Relaxed structures: HfZrTaSe6

In HfZrTaSe6, one Se atom in 24 (site 2 of 6) was replaced by P, Cl or Te. All runs used one cell of 36 atoms, in which the atoms and the lattice relaxed.

P substituting for Se (site 2 of 6) in HfZrTaSe6 (P3m1), 1 in 24, relaxed in r2SCAN+D3(BJ):
{"group": "P3m1", "cell": {"a": 7.33, "c": 18.492}, "sites": [["Hf", "1b", "1/3", "2/3", 0.9991], ["Hf", "3d", 0.3254, 0.1627, 0.0012], ["P", "1a", 0, 0, 0.0797], ["Se", "1a", 0, 0, 0.4216], ["Se", "1a", 0, 0, 0.7513], ["Se", "1c", "2/3", "1/3", 0.2466], ["Se", "1c", "2/3", "1/3", 0.583], ["Se", "1c", "2/3", "1/3", 0.9141], ["Se", "3d", 0.0008, 0.5004, 0.4213], ["Se", "3d", 0.0016, 0.5008, 0.0856], ["Se", "3d", 0.166, 0.3319, 0.246], ["Se", "3d", 0.1667, 0.3334, 0.5832], ["Se", "3d", 0.1678, 0.3356, 0.9121], ["Se", "3d", 0.5001, 0.0002, 0.7514], ["Ta", "1b", "1/3", "2/3", 0.6674], ["Ta", "3d", 0.3336, 0.1668, 0.6673], ["Zr", "1b", "1/3", "2/3", 0.3325], ["Zr", "3d", 0.3333, 0.1666, 0.3336]]}

P substituting for Se (site 2 of 6) in HfZrTaSe6 (P3m1), 1 in 24, relaxed in rVV10:
{"group": "P3m1", "cell": {"a": 7.42, "c": 18.565}, "sites": [["Hf", "1b", "1/3", "2/3", 0.9991], ["Hf", "3d", 0.3249, 0.1624, 0.0015], ["P", "1a", 0, 0, 0.0806], ["Se", "1a", 0, 0, 0.4228], ["Se", "1a", 0, 0, 0.7527], ["Se", "1c", "2/3", "1/3", 0.2454], ["Se", "1c", "2/3", "1/3", 0.5814], ["Se", "1c", "2/3", "1/3", 0.9131], ["Se", "3d", 0.0009, 0.5004, 0.4224], ["Se", "3d", 0.0016, 0.5008, 0.087], ["Se", "3d", 0.1659, 0.3317, 0.2447], ["Se", "3d", 0.1667, 0.3335, 0.5816], ["Se", "3d", 0.1678, 0.3355, 0.9109], ["Se", "3d", 0.5002, 0.0003, 0.7528], ["Ta", "1b", "1/3", "2/3", 0.6675], ["Ta", "3d", 0.3336, 0.1668, 0.6672], ["Zr", "1b", "1/3", "2/3", 0.3324], ["Zr", "3d", 0.3333, 0.1666, 0.3336]]}

Cl substituting for Se (site 2 of 6) in HfZrTaSe6 (P3m1), 1 in 24, relaxed in r2SCAN+D3(BJ):
{"group": "P3m1", "cell": {"a": 7.322, "c": 18.615}, "sites": [["Cl", "1a", 0, 0, 0.0794], ["Hf", "1b", "1/3", "2/3", 0.9997], ["Hf", "3d", 0.3414, 0.1707, 0.9978], ["Se", "1a", 0, 0, 0.4223], ["Se", "1a", 0, 0, 0.7502], ["Se", "1c", "2/3", "1/3", 0.2479], ["Se", "1c", "2/3", "1/3", 0.5832], ["Se", "1c", "2/3", "1/3", 0.9111], ["Se", "3d", 0.0001, 0.5, 0.7502], ["Se", "3d", 0.0005, 0.5002, 0.4221], ["Se", "3d", 0.1655, 0.331, 0.9141], ["Se", "3d", 0.1664, 0.3329, 0.2475], ["Se", "3d", 0.1667, 0.3334, 0.583], ["Se", "3d", 0.501, 0.002, 0.0854], ["Ta", "1b", "1/3", "2/3", 0.6666], ["Ta", "3d", 0.3329, 0.1665, 0.6665], ["Zr", "1b", "1/3", "2/3", 0.3346], ["Zr", "3d", 0.3334, 0.1667, 0.3351]]}

Cl substituting for Se (site 2 of 6) in HfZrTaSe6 (P3m1), 1 in 24, relaxed in rVV10:
{"group": "P3m1", "cell": {"a": 7.411, "c": 18.663}, "sites": [["Cl", "1a", 0, 0, 0.0806], ["Hf", "1b", "1/3", "2/3", 0.9998], ["Hf", "3d", 0.3418, 0.1709, 0.9979], ["Se", "1a", 0, 0, 0.4234], ["Se", "1a", 0, 0, 0.752], ["Se", "1c", "2/3", "1/3", 0.2465], ["Se", "1c", "2/3", "1/3", 0.5817], ["Se", "1c", "2/3", "1/3", 0.9097], ["Se", "3d", 0.0001, 0.5001, 0.7519], ["Se", "3d", 0.0006, 0.5003, 0.4231], ["Se", "3d", 0.1655, 0.331, 0.9128], ["Se", "3d", 0.1664, 0.3328, 0.246], ["Se", "3d", 0.1667, 0.3334, 0.5815], ["Se", "3d", 0.501, 0.0019, 0.087], ["Ta", "1b", "1/3", "2/3", 0.6668], ["Ta", "3d", 0.3327, 0.1664, 0.6666], ["Zr", "1b", "1/3", "2/3", 0.3342], ["Zr", "3d", 0.3334, 0.1667, 0.3348]]}

Te substituting for Se (site 2 of 6) in HfZrTaSe6 (P3m1), 1 in 24, relaxed in r2SCAN+D3(BJ):
{"group": "P3m1", "cell": {"a": 7.368, "c": 18.708}, "sites": [["Hf", "1b", "1/3", "2/3", 0.9963], ["Hf", "3d", 0.3366, 0.1683, 0.995], ["Se", "1a", 0, 0, 0.4229], ["Se", "1a", 0, 0, 0.7488], ["Se", "1c", "2/3", "1/3", 0.2502], ["Se", "1c", "2/3", "1/3", 0.5836], ["Se", "1c", "2/3", "1/3", 0.9101], ["Se", "3d", 0.0001, 0.5, 0.7488], ["Se", "3d", 0.0004, 0.5002, 0.0804], ["Se", "3d", 0.1662, 0.3325, 0.9112], ["Se", "3d", 0.1667, 0.3333, 0.5835], ["Se", "3d", 0.1675, 0.3349, 0.251], ["Se", "3d", 0.5005, 0.001, 0.4234], ["Ta", "1b", "1/3", "2/3", 0.6662], ["Ta", "3d", 0.3332, 0.1666, 0.6662], ["Te", "1a", 0, 0, 0.0952], ["Zr", "1b", "1/3", "2/3", 0.3379], ["Zr", "3d", 0.3334, 0.1667, 0.3367]]}

Te substituting for Se (site 2 of 6) in HfZrTaSe6 (P3m1), 1 in 24, relaxed in rVV10:
{"group": "P3m1", "cell": {"a": 7.453, "c": 18.76}, "sites": [["Hf", "1b", "1/3", "2/3", 0.9966], ["Hf", "3d", 0.3367, 0.1683, 0.9949], ["Se", "1a", 0, 0, 0.424], ["Se", "1a", 0, 0, 0.7506], ["Se", "1c", "2/3", "1/3", 0.2487], ["Se", "1c", "2/3", "1/3", 0.5821], ["Se", "1c", "2/3", "1/3", 0.9085], ["Se", "3d", 0.0001, 0.5001, 0.7506], ["Se", "3d", 0.0003, 0.5002, 0.0819], ["Se", "3d", 0.1663, 0.3326, 0.9097], ["Se", "3d", 0.1666, 0.3333, 0.582], ["Se", "3d", 0.1676, 0.3352, 0.2496], ["Se", "3d", 0.5006, 0.0012, 0.4247], ["Ta", "1b", "1/3", "2/3", 0.6663], ["Ta", "3d", 0.3331, 0.1665, 0.6663], ["Te", "1a", 0, 0, 0.0965], ["Zr", "1b", "1/3", "2/3", 0.338], ["Zr", "3d", 0.3334, 0.1667, 0.3365]]}
